Relaxed structures: GaP

One point defect at a time was put into strained GaP: P vacancy; Ga-on-P antisite; P-on-Ga antisite. The perfect cell has 28 atoms. Its lattice was held, and the atoms relaxed.

GaP (R-3m), under +0.75% of biaxial strain in the (0001) plane, relaxed in PBEsol (Quantum ESPRESSO):
{"group": "R-3m", "cell": {"a": 3.856, "c": 19.027}, "sites": [["Ga", "6c", 0, 0, 0.4356], ["P", "6c", 0, 0, 0.058]]}

GaP (R-3m), under +0.75% of biaxial strain in the (0001) plane, relaxed in PBE (CP2K):
{"group": "R-3m", "cell": {"a": 3.856, "c": 19.365}, "sites": [["Ga", "6c", 0, 0, 0.4357], ["P", "6c", 0, 0, 0.0573]]}

A neutral P vacancy in GaP (R-3m), under +0.75% of biaxial strain in the (0001) plane, 28-atom cell, relaxed in PBEsol (Quantum ESPRESSO):
{"group": "R3", "cell": {"a": 10.203, "c": 19.027}, "sites": [["Ga", "3a", 0, 0, 0.437], ["Ga", "3a", 0, 0, 0.5655], ["Ga", "9b", 0.0446, 0.2208, 0.1003], ["Ga", "9b", 0.0503, 0.2367, 0.2311], ["Ga", "9b", 0.1459, 0.7137, 0.4353], ["Ga", "9b", 0.1547, 0.7096, 0.5664], ["P", "3a", 0, 0, 0.0338], ["P", "9b", 0.0487, 0.2424, 0.7253], ["P", "9b", 0.0509, 0.2434, 0.6095], ["P", "9b", 0.1424, 0.7163, 0.0609], ["P", "9b", 0.1425, 0.719, 0.945]]}

A neutral P vacancy in GaP (R-3m), under +0.75% of biaxial strain in the (0001) plane, 28-atom cell, relaxed in PBE (CP2K):
{"group": "R3", "cell": {"a": 10.203, "c": 19.365}, "sites": [["Ga", "3a", 0, 0, 0.437], ["Ga", "3a", 0, 0, 0.5653], ["Ga", "9b", 0.0447, 0.2219, 0.1011], ["Ga", "9b", 0.0517, 0.2379, 0.2313], ["Ga", "9b", 0.1457, 0.7137, 0.435], ["Ga", "9b", 0.1579, 0.7085, 0.5656], ["P", "3a", 0, 0, 0.0373], ["P", "9b", 0.0488, 0.2424, 0.7244], ["P", "9b", 0.0525, 0.2446, 0.6101], ["P", "9b", 0.1427, 0.7205, 0.9454], ["P", "9b", 0.1427, 0.7168, 0.0599]]}

A neutral Ga-on-P antisite in GaP (R-3m), under +0.75% of biaxial strain in the (0001) plane, 28-atom cell, spin-polarized, relaxed in PBEsol (Quantum ESPRESSO):
{"group": "R3", "cell": {"a": 10.203, "c": 19.027}, "sites": [["Ga", "3a", 0, 0, 0.4353], ["Ga", "3a", 0, 0, 0.5644], ["Ga", "3a", 0, 0, 0.9426], ["Ga", "9b", 0.0482, 0.2413, 0.2314], ["Ga", "9b", 0.0485, 0.2391, 0.1037], ["Ga", "9b", 0.1376, 0.716, 0.5622], ["Ga", "9b", 0.1413, 0.7164, 0.4347], ["P", "3a", 0, 0, 0.0626], ["P", "9b", 0.0484, 0.2379, 0.6103], ["P", "9b", 0.0495, 0.2387, 0.7254], ["P", "9b", 0.144, 0.7143, 0.9411], ["P", "9b", 0.1441, 0.7154, 0.0562]]}

A neutral Ga-on-P antisite in GaP (R-3m), under +0.75% of biaxial strain in the (0001) plane, 28-atom cell, spin-polarized, relaxed in PBE (CP2K):
{"group": "R3", "cell": {"a": 10.203, "c": 19.365}, "sites": [["Ga", "3a", 0, 0, 0.4354], ["Ga", "3a", 0, 0, 0.5644], ["Ga", "3a", 0, 0, 0.9444], ["Ga", "9b", 0.048, 0.242, 0.2312], ["Ga", "9b", 0.0487, 0.2396, 0.104], ["Ga", "9b", 0.138, 0.7145, 0.5617], ["Ga", "9b", 0.1407, 0.7164, 0.4347], ["P", "3a", 0, 0, 0.063], ["P", "9b", 0.0495, 0.2387, 0.7246], ["P", "9b", 0.0497, 0.2388, 0.611], ["P", "9b", 0.1441, 0.7141, 0.9418], ["P", "9b", 0.1443, 0.7156, 0.0554]]}

A neutral P-on-Ga antisite in GaP (R-3m), under +0.75% of biaxial strain in the (0001) plane, 28-atom cell, relaxed in PBEsol (Quantum ESPRESSO):
{"group": "R3", "cell": {"a": 10.203, "c": 19.027}, "sites": [["Ga", "3a", 0, 0, 0.0138], ["Ga", "9b", 0.0417, 0.2327, 0.8017], ["Ga", "9b", 0.0452, 0.2366, 0.6726], ["Ga", "9b", 0.1396, 0.7056, 0.1351], ["Ga", "9b", 0.1448, 0.7115, 0.0057], ["P", "3a", 0, 0, 0.1469], ["P", "3a", 0, 0, 0.5136], ["P", "3a", 0, 0, 0.6285], ["P", "9b", 0.0467, 0.2383, 0.2923], ["P", "9b", 0.0523, 0.2525, 0.1766], ["P", "9b", 0.1423, 0.7132, 0.6326], ["P", "9b", 0.1425, 0.709, 0.5158]]}

A neutral P-on-Ga antisite in GaP (R-3m), under +0.75% of biaxial strain in the (0001) plane, 28-atom cell, relaxed in PBE (CP2K):
{"group": "R3", "cell": {"a": 10.203, "c": 19.365}, "sites": [["Ga", "3a", 0, 0, 0.0117], ["Ga", "9b", 0.0441, 0.2344, 0.8018], ["Ga", "9b", 0.0463, 0.2369, 0.6733], ["Ga", "9b", 0.1403, 0.7071, 0.1347], ["Ga", "9b", 0.1449, 0.7124, 0.0061], ["P", "3a", 0, 0, 0.1451], ["P", "3a", 0, 0, 0.5144], ["P", "3a", 0, 0, 0.6281], ["P", "9b", 0.0473, 0.2389, 0.2925], ["P", "9b", 0.0519, 0.2504, 0.1781], ["P", "9b", 0.1422, 0.7133, 0.6312], ["P", "9b", 0.1428, 0.7109, 0.5158]]}
